Computed properties of Fe2TeS6 (P42/mnm)

Fe2TeS6 was modelled from Fe2TeO6 (P42/mnm) by replacing O by S.

How was it computed?
We optimised the atoms and lattice with plane-wave r2SCAN in VASP, keeping the symmetry. We then ran optB88-vdW (VASP) on the result. For comparison we relaxed it with PBEsol (GPAW).

Computing times, on virtual CPUs of a shared Intel Xeon server
Method | k-points | One run
r2SCAN (VASP) | 6×6×3 | not given
PBEsol (GPAW) | 6×6×3 | 6.7 min on 8 CPUs
optB88-vdW (VASP) | 6×6×3 | not given
rSCAN (VASP) | 6×6×3 | not given
HSEsol (VASP) | 3×3×2 | not given
One run is the wall time to compute the 18-atom cell from scratch, at fixed geometry with those k-points, plus any analysis of its bands, orbitals and charges, which differs between methods.

A machine-learned potential finds that this structure, once disturbed, distorts and gains at least 100 meV per atom. r2SCAN tends to overstate a metal's moments. The formation energy's elemental references include the S8 molecule. The density of states is a broadened average over interpolated bands, and can be 20% or more from the value at the Fermi level itself. Bulk Fe2TeS6 was computed with parallel spins. At its relaxed geometry under PBEsol, the lower of two antiparallel starts ends about 25 meV per magnetic atom higher, and no other order was tried. That test may not hold for r2SCAN, which finds much larger moments.

What does the calculation predict?
Property | Method and value
Formation energy (eV/atom) | r2SCAN gives −0.061, PBEsol gives −0.131
Spin moment per atom (μB) | r2SCAN gives 0.67, PBEsol gives 0.36, optB88-vdW gives 0.49
Volume per atom (Å³) | r2SCAN gives 19.60, PBEsol gives 17.81
Density of states within 0.4 eV of E_F (states/eV per atom) | r2SCAN gives 0.43, PBEsol gives 0.67, optB88-vdW gives 0.69

It has no band gap in r2SCAN, and the states at the Fermi level are mainly S p and Fe d. Local-orbital PBEsol in the program CP2K has no result, as it didn't converge within the allowed steps.

Where are the atoms?
data_Fe2TeS6
_symmetry_space_group_name_H-M 'P42/mnm'
_symmetry_Int_Tables_number 136
_cell_length_a 5.698
_cell_length_b 5.698
_cell_length_c 10.867
_cell_angle_alpha 90
_cell_angle_beta 90
_cell_angle_gamma 90
loop_
_atom_site_label
_atom_site_fract_x
_atom_site_fract_y
_atom_site_fract_z
S1 0.1928 0.1928 0.3181
S2 0.1722 0.1722 0
Fe1 0 0 0.1719
Te1 0 0 0.5